Relaxed structures: ScInS2

In ScInS2, every Sc atom was replaced by Ga or Bi. Each began in the structure of ScInS2, and the atoms and the lattice relaxed within its symmetry.

ScInS2 (R3m), relaxed in PBEsol (our DFT code):
{"group": "R3m", "cell": {"a": 3.666, "c": 22.235}, "sites": [["In", "3a", 0, 0, 0.1681], ["S", "3a", 0, 0, 0.3987], ["S", "3a", 0, 0, 0.6015], ["Sc", "3a", 0, 0, 0]]}

ScInS2 (R3m), relaxed in r2SCAN (GPAW):
{"group": "R3m", "cell": {"a": 3.73, "c": 22.55}, "sites": [["In", "3a", 0, 0, 0.1702], ["S", "3a", 0, 0, 0.3964], ["S", "3a", 0, 0, 0.6017], ["Sc", "3a", 0, 0, 0.0001]]}

GaInS2 (R3m), unstable to distortion according to a learned potential, relaxed in PBEsol (our DFT code):
{"group": "R3m", "cell": {"a": 3.573, "c": 21.649}, "sites": [["Ga", "3a", 0, 0, 0], ["In", "3a", 0, 0, 0.8321], ["S", "3a", 0, 0, 0.3958], ["S", "3a", 0, 0, 0.6038]]}

GaInS2 (R3m), unstable to distortion according to a learned potential, relaxed in LDA (GPAW):
{"group": "R3m", "cell": {"a": 3.553, "c": 21.135}, "sites": [["Ga", "3a", 0, 0, 0.9999], ["In", "3a", 0, 0, 0.1683], ["S", "3a", 0, 0, 0.3979], ["S", "3a", 0, 0, 0.6022]]}

GaInS2 (R3m), unstable to distortion according to a learned potential, relaxed in r2SCAN (GPAW):
{"group": "R3m", "cell": {"a": 3.597, "c": 22.073}, "sites": [["Ga", "3a", 0, 0, 0], ["In", "3a", 0, 0, 0.1668], ["S", "3a", 0, 0, 0.3955], ["S", "3a", 0, 0, 0.606]]}

BiInS2 (R3m), relaxed in LDA (GPAW):
{"group": "R3m", "cell": {"a": 3.949, "c": 21.994}, "sites": [["Bi", "3a", 0, 0, 0.0006], ["In", "3a", 0, 0, 0.1739], ["S", "3a", 0, 0, 0.405], ["S", "3a", 0, 0, 0.5887]]}

BiInS2 (R3m), relaxed in r2SCAN (GPAW):
{"group": "R3m", "cell": {"a": 4.028, "c": 23.581}, "sites": [["Bi", "3a", 0, 0, 0.0003], ["In", "3a", 0, 0, 0.182], ["S", "3a", 0, 0, 0.3961], ["S", "3a", 0, 0, 0.5899]]}

GaInS2 (R3m), held on the lattice of ScInS2, relaxed in PBEsol (our DFT code):
{"group": "R3m", "cell": {"a": 3.666, "c": 22.235}, "sites": [["Ga", "3a", 0, 0, 0.0008], ["In", "3a", 0, 0, 0.1777], ["S", "3a", 0, 0, 0.3888], ["S", "3a", 0, 0, 0.601]]}

GaInS2 (R3m), held on the lattice of ScInS2, relaxed in LDA (GPAW):
{"group": "R3m", "cell": {"a": 3.617, "c": 21.942}, "sites": [["Ga", "3a", 0, 0, 0.0007], ["In", "3a", 0, 0, 0.1762], ["S", "3a", 0, 0, 0.3908], ["S", "3a", 0, 0, 0.6007]]}

GaInS2 (R3m), held on the lattice of ScInS2, relaxed in r2SCAN (GPAW):
{"group": "R3m", "cell": {"a": 3.729, "c": 22.546}, "sites": [["Ga", "3a", 0, 0, 0.9991], ["In", "3a", 0, 0, 0.8181], ["S", "3a", 0, 0, 0.3999], ["S", "3a", 0, 0, 0.6146]]}
